Computed properties of SnSiSe4 (P2)

This crystal was built from SnSiO4 (P2; itself made from SiO2 by substitution) by replacing O by Se.

We optimised the atoms and lattice with plane-wave PBE in GPAW, keeping the symmetry. We then ran the hybrid PBE0 (VASP) on the result. For comparison we relaxed it with the machine-learned potential MACE-MPA-0.

Computing times, on virtual CPUs of a shared server
Method | k-points | One run
PBE (GPAW) | 3×3×2 | 4.6 min on 6 CPUs
TPSS (VASP) | 3×3×2 | not given
PBE0 (VASP) | 2×2×1 | not given
MACE-MPA-0 | n/a | under 1 s on 1 CPU
One run is the wall time to compute the 18-atom cell from scratch, at fixed geometry with those k-points, plus any analysis of its bands, orbitals and charges, which differs between methods.

In PBE, the valence edge lies off the points of symmetry and was only roughly located, which at times puts the hole mass 10% or more off.

The crystal is monoclinic (P2). Its primitive cell in fractional coordinates:
a, b, c = 7.453, 6.198, 11.727 Å; α, β, γ = 90°, 90.74°, 90°
Se 0.0565 0.6943 0.6436
Se 0.7431 0.161 0.5151
Se 0.3277 0.1534 0.777
Se 0.8934 0.1455 0.8641
Se 0.5875 0.6835 0.6925
Se 0.2828 0.6596 0.941
Se 0.1066 0.1455 0.1359
Se 0.7172 0.6596 0.059
Se 0.4125 0.6835 0.3075
Se 0.9435 0.6943 0.3564
Se 0.6723 0.1534 0.223
Se 0.2569 0.161 0.4849
Si 0.3063 0.784 0.755
Si 0.6937 0.784 0.245
Si 0 0.9516 0.5
Sn 0.6497 0.269 0.7212
Sn 0 0.448 0
Sn 0.3503 0.269 0.2788

Property | Method and value
Band gap (eV) | PBE gives 0.96, PBE0 gives 2.54
Formation energy (eV/atom) | PBE gives −0.281, MACE-MPA-0 gives −0.300
Volume per atom (Å³) | PBE gives 30.09, MACE-MPA-0 gives 29.81
Harmonic-mean hole mass (m_e) | PBE gives 1.03

In PBE the gap is nearly direct; the valence edge is mainly Se p; the conduction edge is mainly Se p and Sn s. PBE+D3(BJ) in the program VASP disagrees on the volume per atom, giving 27.57 Å³.

At 0 K, MACE-MPA-0 finds a vibration that is very soft or unstable.